Relaxed structures: MgWO4

Biaxial strain was applied to MgWO4 in the (001) plane. Positive strain is tensile. The atoms and the rest of the lattice relaxed, so that the only stress is the imposed one.

MgWO4 (P2/c), -0.5% biaxial strain in the (001) plane, relaxed in HSE06 (VASP):
{"group": "P2/c", "cell": {"a": 4.666, "b": 5.656, "c": 4.945, "beta": 90.71}, "sites": [["Mg", "2e", 0, 0.1704, 0.75], ["O", "4g", 0.2425, 0.1237, 0.1006], ["O", "4g", 0.2845, 0.392, 0.5637], ["W", "2f", 0.5, 0.3196, 0.25]]}

MgWO4 (P2/c), -0.5% biaxial strain in the (001) plane, relaxed in PBEsol (VASP):
{"group": "P2/c", "cell": {"a": 4.666, "b": 5.653, "c": 4.95, "beta": 90.63}, "sites": [["Mg", "2e", 0, 0.1692, 0.75], ["O", "4g", 0.2409, 0.1218, 0.0998], ["O", "4g", 0.283, 0.3925, 0.5652], ["W", "2f", 0.5, 0.3201, 0.25]]}

MgWO4 (P2/c), -0.5% biaxial strain in the (001) plane, relaxed in r2SCAN (VASP):
{"group": "P2/c", "cell": {"a": 4.656, "b": 5.655, "c": 4.954, "beta": 90.57}, "sites": [["Mg", "2e", 0, 0.1684, 0.75], ["O", "4g", 0.2412, 0.1217, 0.0988], ["O", "4g", 0.2824, 0.3915, 0.5648], ["W", "2f", 0.5, 0.3189, 0.25]]}

MgWO4 (P2/c), -0.5% biaxial strain in the (001) plane, relaxed in r2SCAN+rVV10 (VASP):
{"group": "P2/c", "cell": {"a": 4.64, "b": 5.636, "c": 4.942, "beta": 90.51}, "sites": [["Mg", "2e", 0, 0.1683, 0.75], ["O", "4g", 0.241, 0.1206, 0.098], ["O", "4g", 0.2812, 0.3919, 0.5652], ["W", "2f", 0.5, 0.3184, 0.25]]}

MgWO4 (P2/c), +0.5% biaxial strain in the (001) plane, relaxed in HSE06 (VASP):
{"group": "P2/c", "cell": {"a": 4.713, "b": 5.713, "c": 4.912, "beta": 90.69}, "sites": [["Mg", "2e", 0, 0.1722, 0.75], ["O", "4g", 0.2435, 0.1251, 0.1006], ["O", "4g", 0.286, 0.3927, 0.5643], ["W", "2f", 0.5, 0.3189, 0.25]]}

MgWO4 (P2/c), +0.5% biaxial strain in the (001) plane, relaxed in PBEsol (VASP):
{"group": "P2/c", "cell": {"a": 4.712, "b": 5.71, "c": 4.916, "beta": 90.55}, "sites": [["Mg", "2e", 0, 0.1706, 0.75], ["O", "4g", 0.2418, 0.1232, 0.1003], ["O", "4g", 0.2847, 0.3932, 0.5662], ["W", "2f", 0.5, 0.3193, 0.25]]}

MgWO4 (P2/c), +0.5% biaxial strain in the (001) plane, relaxed in r2SCAN (VASP):
{"group": "P2/c", "cell": {"a": 4.703, "b": 5.712, "c": 4.92, "beta": 90.52}, "sites": [["Mg", "2e", 0, 0.1699, 0.75], ["O", "4g", 0.2421, 0.1229, 0.0991], ["O", "4g", 0.284, 0.3922, 0.5656], ["W", "2f", 0.5, 0.318, 0.25]]}

MgWO4 (P2/c), +0.5% biaxial strain in the (001) plane, relaxed in r2SCAN+rVV10 (VASP):
{"group": "P2/c", "cell": {"a": 4.687, "b": 5.693, "c": 4.908, "beta": 90.44}, "sites": [["Mg", "2e", 0, 0.1696, 0.75], ["O", "4g", 0.2418, 0.1218, 0.0985], ["O", "4g", 0.2829, 0.3925, 0.5661], ["W", "2f", 0.5, 0.3176, 0.25]]}

MgWO4 (P2/c), +1% biaxial strain in the (001) plane, relaxed in HSE06 (VASP):
{"group": "P2/c", "cell": {"a": 4.736, "b": 5.741, "c": 4.896, "beta": 90.69}, "sites": [["Mg", "2e", 0, 0.1733, 0.75], ["O", "4g", 0.244, 0.1259, 0.1006], ["O", "4g", 0.2868, 0.3931, 0.5645], ["W", "2f", 0.5, 0.3186, 0.25]]}

MgWO4 (P2/c), +1% biaxial strain in the (001) plane, relaxed in PBEsol (VASP):
{"group": "P2/c", "cell": {"a": 4.736, "b": 5.739, "c": 4.899, "beta": 90.53}, "sites": [["Mg", "2e", 0, 0.1714, 0.75], ["O", "4g", 0.2422, 0.1239, 0.1004], ["O", "4g", 0.2855, 0.3936, 0.5666], ["W", "2f", 0.5, 0.319, 0.25]]}

MgWO4 (P2/c), +1% biaxial strain in the (001) plane, relaxed in r2SCAN (VASP):
{"group": "P2/c", "cell": {"a": 4.727, "b": 5.74, "c": 4.904, "beta": 90.5}, "sites": [["Mg", "2e", 0, 0.1708, 0.75], ["O", "4g", 0.2425, 0.1236, 0.0992], ["O", "4g", 0.2848, 0.3925, 0.5659], ["W", "2f", 0.5, 0.3177, 0.25]]}

MgWO4 (P2/c), +1% biaxial strain in the (001) plane, relaxed in r2SCAN+rVV10 (VASP):
{"group": "P2/c", "cell": {"a": 4.71, "b": 5.721, "c": 4.891, "beta": 90.42}, "sites": [["Mg", "2e", 0, 0.1704, 0.75], ["O", "4g", 0.2423, 0.1224, 0.0987], ["O", "4g", 0.2837, 0.3929, 0.5664], ["W", "2f", 0.5, 0.3172, 0.25]]}

MgWO4 (P2/c), +1% biaxial strain in the (001) plane, other dimensions held, relaxed in HSE06 (VASP):
{"group": "P2/c", "cell": {"a": 4.736, "b": 5.741, "c": 4.928, "beta": 90.7}, "sites": [["Mg", "2e", 0, 0.1728, 0.75], ["O", "4g", 0.244, 0.1265, 0.1013], ["O", "4g", 0.2872, 0.3927, 0.5639], ["W", "2f", 0.5, 0.3193, 0.25]]}

MgWO4 (P2/c), +1% biaxial strain in the (001) plane, other dimensions held, relaxed in PBEsol (VASP):
{"group": "P2/c", "cell": {"a": 4.736, "b": 5.739, "c": 4.933, "beta": 90.59}, "sites": [["Mg", "2e", 0, 0.171, 0.75], ["O", "4g", 0.2421, 0.1246, 0.101], ["O", "4g", 0.286, 0.393, 0.5658], ["W", "2f", 0.5, 0.3199, 0.25]]}

MgWO4 (P2/c), +1% biaxial strain in the (001) plane, other dimensions held, relaxed in r2SCAN (VASP):
{"group": "P2/c", "cell": {"a": 4.727, "b": 5.74, "c": 4.937, "beta": 90.55}, "sites": [["Mg", "2e", 0, 0.1704, 0.75], ["O", "4g", 0.2425, 0.1243, 0.0998], ["O", "4g", 0.2852, 0.392, 0.5651], ["W", "2f", 0.5, 0.3185, 0.25]]}

MgWO4 (P2/c), +1% biaxial strain in the (001) plane, other dimensions held, relaxed in r2SCAN+rVV10 (VASP):
{"group": "P2/c", "cell": {"a": 4.71, "b": 5.721, "c": 4.925, "beta": 90.47}, "sites": [["Mg", "2e", 0, 0.1701, 0.75], ["O", "4g", 0.2422, 0.1231, 0.0993], ["O", "4g", 0.2841, 0.3923, 0.5656], ["W", "2f", 0.5, 0.318, 0.25]]}
